Trigonal Gd5Mn2C6 from first principles

The starting structure is that of Nd5Mn2B6 (R-3m), with Nd replaced by Gd, and B replaced by C.

VASP relaxed the atoms and the lattice in PBE+U, with PBE PAW potentials (C, Mn_pv, Gd), a 520 eV cutoff, Gaussian smearing of 0.1 eV, U = 6 eV on Gd f and 6×6×6 k-points along the computed cell's own vectors. The spins are collinear and spin–orbit coupling is left out, so no moment has an orbital part. An atom's moment is the part within a sphere round it, so the atoms' moments needn't add up to the cell's. In a test, such moments on V to Ni lay typically 0.2 to 0.4 μB from measured ordered moments. In a test, a search of spin orders like the one below ended with antiparallel spins for three in four known antiferromagnets, and with parallel ones for seven in eight ferromagnets.

Computing times, on virtual CPUs of a shared server
Method | k-points | Work | Runs | Total CPU time
PBE+U (VASP) | 6×6×6 | 1 cell of 13 atoms, relaxed | 5 | 21 h
A total includes any relaxation, mostly from another method's geometry, and further runs for band edges, spin states, other properties or references, whose cells and meshes can differ.

A machine-learned potential finds that the relaxed structure, once disturbed, distorts and gains about 162 meV per atom or more. The PBE+U formation energy is against the pure elements, each relaxed by the same method, and has no fitted corrections. In a test on known compounds, such values lay typically 0.05 eV per atom from measured enthalpies, and over 0.18 in one case of ten.

The crystal is trigonal, R-3m (No. 166, hexagonal axes), with a = 5.461 Å, c = 23.317 Å. These and the sites are of the conventional cell, and the computed one has 13 atoms.

Element | Site | Position | Spin moment in PBE+U (μB)
C | 18g | 0, 0.2691, 1/2 | −0.01
Mn | 6c | 0, 0, 0.1272 | −0.96
Gd | 3a | 0, 0, 0 | 7.05
Gd | 6c | 0, 0, 0.2451 | 7.00
Gd | 6c | 0, 0, 0.4060 | 7.03

Property | Method and value
Net spin moment of the 13-atom cell | PBE+U gives 35.59 μB
Formation energy | PBE+U gives 0.407 eV/atom
Volume | PBE+U gives 15.44 Å³ per atom

In PBE+U the state given has antiparallel spins that don't cancel, and no gap or one of under 0.1 eV. Its spins started with sizes of 4 μB on Mn and 7 μB on Gd. The crystal was first relaxed from a start with the spin of Gd opposed to those of the 3d metals, and two other patterns of signs were then tried at that geometry. The first state is the one given. The nearest other had antiparallel spins that don't cancel, with a net moment of 6.05 μB for this cell, and lay 30 meV per atom of Gd or Mn above it. An order that wasn't tried may lie lower. The relaxation kept the symmetry of the atoms and their starting spins. Any distortions of under 0.02 Å were then averaged out.

As the formation energy is positive, the crystal is unstable against its elements in this method.